Relaxed structures: Fe5Co3

In Fe5Co3, every Co atom was replaced by Mn, Ni or Pt. Each began in the structure of Fe5Co3, and the atoms and the lattice relaxed within its symmetry.

Fe5Co3 (Cmmm), spin-polarized, relaxed in PBE (VASP):
{"group": "Cmmm", "cell": {"a": 5.673, "b": 8.026, "c": 4.035}, "sites": [["Co", "2c", 0, 0.5, 0.5], ["Co", "4g", 0.2496, 0, 0], ["Fe", "2d", 0, 0, 0.5], ["Fe", "4f", 0.25, 0.25, 0.5], ["Fe", "4i", 0, 0.2501, 0]]}

Fe5Ni3 (Cmmm), spin-polarized, relaxed in PBE (VASP):
{"group": "Cmmm", "cell": {"a": 6.011, "b": 7.815, "c": 3.921}, "sites": [["Fe", "2d", 0, 0, 0.5], ["Fe", "4f", 0.25, 0.25, 0.5], ["Fe", "4i", 0, 0.272, 0], ["Ni", "2c", 0, 0.5, 0.5], ["Ni", "4g", 0.2249, 0, 0]]}

Fe5Pt3 (Cmmm), spin-polarized, relaxed in PBE (VASP):
{"group": "Cmmm", "cell": {"a": 7.525, "b": 7.569, "c": 3.803}, "sites": [["Fe", "2d", 0, 0, 0.5], ["Fe", "4f", 0.25, 0.25, 0.5], ["Fe", "4i", 0, 0.254, 0], ["Pt", "2c", 0, 0.5, 0.5], ["Pt", "4g", 0.2394, 0, 0]]}

Fe5Pt3 (Cmmm), held on the lattice of Fe5Co3, spin-polarized, relaxed in PBE (VASP):
{"group": "Cmmm", "cell": {"a": 5.673, "b": 8.026, "c": 4.035}, "sites": [["Fe", "2d", 0, 0, 0.5], ["Fe", "4f", 0.25, 0.25, 0.5], ["Fe", "4i", 0, 0.2656, 0], ["Pt", "2c", 0, 0.5, 0.5], ["Pt", "4g", 0.2246, 0, 0]]}
